Relaxed structures: ScCuGe

Films of ScCuGe with (10-10) faces were cut to different thicknesses. Each has the bulk's composition, and bare surfaces. The in-plane lattice was held at the bulk's, and all atoms relaxed.

ScCuGe (P-62m), relaxed in r2SCAN:
{"group": "P-62m", "cell": {"a": 6.499, "c": 3.961}, "sites": [["Cu", "3g", 0, 0.7573, 0.5], ["Ge", "1a", 0, 0, 0], ["Ge", "2d", "1/3", "2/3", 0.5], ["Sc", "3f", 0, 0.4278, 0]]}

ScCuGe (P-62m), relaxed in PBEsol:
{"group": "P-62m", "cell": {"a": 6.437, "c": 3.94}, "sites": [["Cu", "3g", 0, 0.7578, 0.5], ["Ge", "1a", 0, 0, 0], ["Ge", "2d", "1/3", "2/3", 0.5], ["Sc", "3f", 0, 0.4291, 0]]}

The (10-10) surface of ScCuGe (P-62m), 5.6 Å film, relaxed in r2SCAN:
9
Lattice="6.4986 0 0 0 3.9615 0 0 0 17.7819" pbc="T T F"
Sc 1.772 0 6.617
Ge 0.019 1.981 6.919
Cu 4.139 1.981 7.644
Ge 3.207 0 8.891
Sc 6.008 0 8.891
Cu 1.668 1.981 8.891
Cu 4.139 1.981 10.137
Ge 0.019 1.981 10.863
Sc 1.772 0 11.165

The (10-10) surface of ScCuGe (P-62m), 5.6 Å film, relaxed in PBEsol:
9
Lattice="6.4365 0 0 0 3.9402 0 0 0 17.7819" pbc="T T F"
Sc 1.781 0 6.621
Ge 0.016 1.97 6.932
Cu 4.083 1.97 7.641
Ge 3.17 0 8.891
Sc 5.954 0 8.891
Cu 1.644 1.97 8.891
Cu 4.083 1.97 10.141
Ge 0.016 1.97 10.85
Sc 1.781 0 11.161

The (10-10) surface of ScCuGe (P-62m), 11.1 Å film, relaxed in r2SCAN:
18
Lattice="6.4986 0 0 0 3.9615 0 0 0 23.3549" pbc="T T F"
Sc 1.836 0 6.602
Ge 0.061 1.981 6.847
Cu 4.181 1.981 7.753
Sc 6.011 0 8.732
Cu 1.667 1.981 8.846
Ge 3.231 0 8.902
Cu 3.986 1.981 10.308
Ge 6.461 1.981 10.693
Sc 1.812 0 11.276
Sc 5.061 0 12.079
Ge 3.211 1.981 12.661
Cu 0.737 1.981 13.047
Ge 6.48 0 14.452
Cu 4.916 1.981 14.509
Sc 2.761 0 14.623
Cu 0.932 1.981 15.602
Ge 3.31 1.981 16.508
Sc 5.085 0 16.753

The (10-10) surface of ScCuGe (P-62m), 11.1 Å film, relaxed in PBEsol:
18
Lattice="6.4365 0 0 0 3.9402 0 0 0 23.3549" pbc="T T F"
Sc 1.856 0 6.644
Ge 0.068 1.97 6.877
Cu 4.136 1.97 7.776
Sc 5.961 0 8.75
Cu 1.651 1.97 8.87
Ge 3.2 0 8.954
Cu 3.931 1.97 10.325
Ge 6.386 1.97 10.691
Sc 1.774 0 11.301
Sc 4.992 0 12.054
Ge 3.168 1.97 12.664
Cu 0.713 1.97 13.03
Ge 6.418 0 14.401
Cu 4.87 1.97 14.485
Sc 2.743 0 14.605
Cu 0.918 1.97 15.579
Ge 3.286 1.97 16.477
Sc 5.075 0 16.711

The (10-10) surface of ScCuGe (P-62m), 16.7 Å film, relaxed in r2SCAN:
27
Lattice="6.4986 0 0 0 3.9615 0 0 0 28.928" pbc="T T F"
Sc 1.84 0 6.566
Ge 0.072 1.981 6.816
Cu 4.2 1.981 7.722
Sc 6.02 0 8.708
Cu 1.673 1.981 8.817
Ge 3.239 0 8.86
Cu 4.007 1.981 10.263
Ge 6.472 1.981 10.675
Sc 1.818 0 11.239
Sc 5.095 0 12.055
Ge 3.225 1.981 12.596
Cu 0.758 1.981 13.082
Sc 2.757 0 14.464
Ge 6.479 0 14.464
Cu 4.905 1.981 14.464
Cu 0.758 1.981 15.846
Ge 3.225 1.981 16.332
Sc 5.095 0 16.873
Sc 1.818 0 17.689
Ge 6.472 1.981 18.253
Cu 4.007 1.981 18.665
Ge 3.239 0 20.068
Cu 1.673 1.981 20.111
Sc 6.02 0 20.22
Cu 4.2 1.981 21.206
Ge 0.072 1.981 22.112
Sc 1.84 0 22.361

The (10-10) surface of ScCuGe (P-62m), 16.7 Å film, relaxed in PBEsol:
27
Lattice="6.4365 0 0 0 3.9402 0 0 0 28.928" pbc="T T F"
Sc 1.864 0 6.632
Ge 0.079 1.97 6.875
Cu 4.154 1.97 7.764
Sc 5.974 0 8.757
Ge 3.211 0 8.935
Cu 1.661 1.97 8.869
Cu 3.961 1.97 10.303
Ge 6.404 1.97 10.705
Sc 1.788 0 11.285
Sc 5.033 0 12.064
Ge 3.188 1.97 12.618
Cu 0.739 1.97 13.097
Sc 2.733 0 14.464
Ge 6.41 0 14.464
Cu 4.855 1.97 14.464
Cu 0.739 1.97 15.831
Ge 3.188 1.97 16.31
Sc 5.033 0 16.864
Sc 1.788 0 17.643
Ge 6.404 1.97 18.223
Cu 3.961 1.97 18.625
Ge 3.211 0 19.993
Cu 1.661 1.97 20.059
Sc 5.974 0 20.171
Cu 4.154 1.97 21.164
Ge 0.079 1.97 22.053
Sc 1.864 0 22.296

The (10-10) surface of ScCuGe (P-62m), 22.3 Å film, relaxed in r2SCAN:
36
Lattice="6.4986 0 0 0 3.9615 0 0 0 34.501" pbc="T T F"
Sc 1.85 0 6.54
Ge 0.078 1.981 6.788
Cu 4.205 1.981 7.694
Sc 6.026 0 8.681
Ge 3.244 0 8.835
Cu 1.679 1.981 8.79
Cu 4.012 1.981 10.235
Ge 6.477 1.981 10.647
Sc 1.823 0 11.216
Sc 5.097 0 12.023
Ge 3.23 1.981 12.569
Cu 0.762 1.981 13.053
Sc 2.763 0 14.441
Ge 6.483 0 14.43
Cu 4.907 1.981 14.435
Cu 0.773 1.981 15.8
Ge 3.233 1.981 16.313
Sc 5.096 0 16.839
Sc 1.847 0 17.662
Ge 6.483 1.981 18.188
Cu 4.023 1.981 18.701
Ge 3.233 0 20.071
Sc 6.012 0 20.06
Cu 1.658 1.981 20.066
Cu 4.011 1.981 21.448
Ge 6.479 1.981 21.932
Sc 1.847 0 22.478
Sc 5.072 0 23.285
Ge 3.228 1.981 23.854
Cu 0.763 1.981 24.266
Ge 6.493 0 25.666
Cu 4.928 1.981 25.711
Sc 2.777 0 25.82
Cu 0.956 1.981 26.807
Ge 3.328 1.981 27.713
Sc 5.099 0 27.961

The (10-10) surface of ScCuGe (P-62m), 22.3 Å film, relaxed in PBEsol:
36
Lattice="6.4365 0 0 0 3.9402 0 0 0 34.501" pbc="T T F"
Sc 1.873 0 6.635
Ge 0.088 1.97 6.875
Cu 4.163 1.97 7.767
Sc 5.982 0 8.755
Ge 3.218 0 8.938
Cu 1.669 1.97 8.87
Cu 3.967 1.97 10.303
Ge 6.411 1.97 10.705
Sc 1.793 0 11.288
Sc 5.035 0 12.058
Ge 3.193 1.97 12.62
Cu 0.745 1.97 13.094
Sc 2.74 0 14.471
Ge 6.415 0 14.454
Cu 4.859 1.97 14.464
Cu 0.76 1.97 15.81
Ge 3.198 1.97 16.324
Sc 5.039 0 16.849
Sc 1.821 0 17.652
Ge 6.416 1.97 18.177
Cu 3.978 1.97 18.692
Ge 3.197 0 20.047
Sc 5.958 0 20.03
Cu 1.64 1.97 20.037
Cu 3.963 1.97 21.407
Ge 6.411 1.97 21.881
Sc 1.817 0 22.443
Sc 5.012 0 23.213
Ge 3.192 1.97 23.796
Cu 0.749 1.97 24.198
Ge 0 0 25.563
Cu 4.887 1.97 25.631
Sc 2.764 0 25.746
Cu 0.945 1.97 26.734
Ge 3.307 1.97 27.626
Sc 5.091 0 27.866
